Trigonal Li4Ag2InBi from first principles

The starting structure is that of Li2AgPb (F-43m), with Pb replaced by equal parts of In and Bi in one ordered arrangement.

The geometry is from PBEsol (420 eV cutoff) under symmetry constraints. Values from the machine-learned potential MACE-MPA-0 follow a separate relaxation.

Computing times, on virtual CPUs of a shared Intel Xeon (Granite Rapids) server
Method | k-points | One run
PBEsol | 9×9×9 | 2.1 min on 1 CPU
r2SCAN+SOC | 9×9×9 | 7 min on 2 CPUs
MACE-MPA-0 | n/a | under 1 s on 1 CPU
One run is the wall time to compute the 8-atom cell from scratch, at fixed geometry with those k-points, plus any analysis of its bands, orbitals and charges, which differs between methods.

The density of states is a broadened average over interpolated bands, and can be 20% or more from the value at the Fermi level itself.

The crystal is trigonal (R3m). Its primitive cell in extended XYZ format, in Å:
8
Lattice="-4.6437 0 0 2.3219 -4.0216 0 2.3219 1.3405 7.6921" pbc="T T T"
Li 2.322 -1.341 6.692
Li 0 0 5.748
Li 0 0 2.884
Li 0 -2.681 1.942
Ag 0 -2.681 4.725
Ag -2.322 -1.341 1.103
In 2.322 -1.341 3.876
Bi 0 -2.681 7.643

Property | PBEsol | MACE-MPA-0
Formation energy (eV/atom) | −0.345 | −0.333
Volume per atom (Å³) | 17.96 | 19.08
Bulk modulus (GPa) | 48 | 35
Density of states at E_F (states/eV per atom) | 0.25 | n/a
Shear modulus (GPa) | 19 | 14
Highest phonon at Γ (cm⁻¹) | 331 | 297

It has no band gap in PBEsol.

At 0 K, PBEsol finds no imaginary vibration at the zone centre.